Crystal record: Ag2ZnAsSeS3 (Cm)

Ag2ZnAsSeS3 was modelled from Ag2ZnAsS4 (I-4) by replacing 25% of the S by Se in an ordered pattern, then rearranging the Zn and Ag atoms into a pattern of space group Cm.

Structure relaxed by r2SCAN in the program VASP. Also run on that structure: the hybrid HSE06 (VASP). Relaxed separately: PBEsol (VASP) and the machine-learned potential PET-OMAD-S.

Computing times, on virtual CPUs of a shared Intel Xeon server
Method | k-points | One run
r2SCAN (VASP) | 5×5×4 | not given
r2SCAN (GPAW) | 5×5×4 | 9.8 min on 8 CPUs
PBEsol (VASP) | 5×5×4 | not given
MGGAC (VASP) | 5×5×4 | not given
HSE06 (VASP) | 3×3×3 | not given
PET-OMAD-S | n/a | under 1 s on 1 CPU
One run is the wall time to compute the 16-atom cell from scratch, at fixed geometry with those k-points, plus any analysis of its bands, orbitals and charges, which differs between methods.

The formation energy's elemental references include the S8 molecule. The density of states is a broadened average over interpolated bands, and can be 20% or more from the value at the Fermi level itself.

Monoclinic, Cm (No. 8), with a = 11.671 Å, b = 7.829 Å, c = 8.028 Å, β = 94.5°
Se 2a (0.8554, 0, 0.995), 2a (0.3824, 0, 0.564)
S 4b (0.1025, 0.238, 0.232), 4b (0.1287, 0.272, 0.740), 2a (0.8980, 0, 0.454), 2a (0.3330, 0, 0.041)
Zn 4b (0.2229, 0.228, 0.999)
Ag 4b (0.2482, 0.268, 0.488), 2a (0.4781, 0, 0.288), 2a (0.0075, 0, 0.752)
As 2a (0.9949, 0, 0.233), 2a (0.5140, 0, 0.807)

Method | Band gap (eV) | Formation energy (eV/atom) | Volume per atom (Å³) | Density of states within 0.4 eV of E_F (states/eV per atom)
r2SCAN | 0.07 | −0.274 | 22.85 | n/a
HSE06 | 0.49 | n/a | n/a | n/a
PBEsol | 0.00 | −0.186 | 22.22 | 0.29
PET-OMAD-S | n/a | −0.186 | 22.25 | n/a

At 0 K, PET-OMAD-S finds almost no stiffness against one strain.